Crystal record: SrPd2B2 (Fddd)

SrPd2B2 was built from SrIr2B2 (Fddd) by replacing Ir by Pd.

How was it computed?
r2SCAN: meta-GGA DFT (VASP), gave the structure
PBEsol: plane-wave DFT (VASP), relaxed for itself
PET-OMat-S: machine-learned potential, relaxed for itself

Computing times, on virtual CPUs of a shared Intel Xeon server
Method | k-points | One run
r2SCAN (VASP) | 7×7×7 | not given
r2SCAN (GPAW) | 7×7×7 | 13 min on 8 CPUs
PBEsol (VASP) | 7×7×7 | not given
PET-OMat-S | n/a | under 1 s on 1 CPU
PBEsol+DMFT (w2dynamics) | 6×6×6 | not given
One run is the wall time to compute the 10-atom cell from scratch, at fixed geometry with those k-points, plus any analysis of its bands, orbitals and charges, which differs between methods. DMFT's k-points and times are for primitive cells, which can have fewer atoms, and one run covers its bands and all the iterations of its loop.

The density of states is a broadened average over interpolated bands, and can be 20% or more from the value at the Fermi level itself.

Where are the atoms?
The crystal is orthorhombic (Fddd). Its primitive cell in fractional coordinates:
a, b, c = 7.147, 5.983, 5.915 Å; α, β, γ = 73.84°, 53.52°, 52.64°
B 0.0791 0.4209 0.0791
B 0.1709 0.8291 0.1709
B 0.4209 0.0791 0.4209
B 0.8291 0.1709 0.8291
Sr 0.75 0.75 0.75
Sr 0.5 0.5 0.5
Pd 0.1137 0.1137 0.3863
Pd 0.1363 0.1363 0.8637
Pd 0.3863 0.3863 0.1137
Pd 0.8637 0.8637 0.1363

What does the calculation predict?
Property | r2SCAN | PBEsol | PET-OMat-S
Formation energy (eV/atom) | −0.274 | −0.248 | −0.217
Volume per atom (Å³) | 16.03 | 15.65 | 16.31
Bulk modulus (GPa) | n/a | n/a | 117
Density of states at E_F (states/eV per atom) | 0.42 | 0.44 | n/a

It has no band gap in r2SCAN, and the states at the Fermi level are mainly Pd d and Pd p. Dynamical mean-field theory (PBEsol+DMFT in w2dynamics; U = 5.1 eV and J = 0.7 eV on Pd d) describes the paramagnet at 600 K. Such results depend on U and J. The paramagnet is a Fermi liquid. It has a mass enhancement of 1.0 and no large unscreened d moment.

What is known of its stability?
At 0 K, PET-OMat-S finds no imaginary vibration in a supercell of 80 atoms.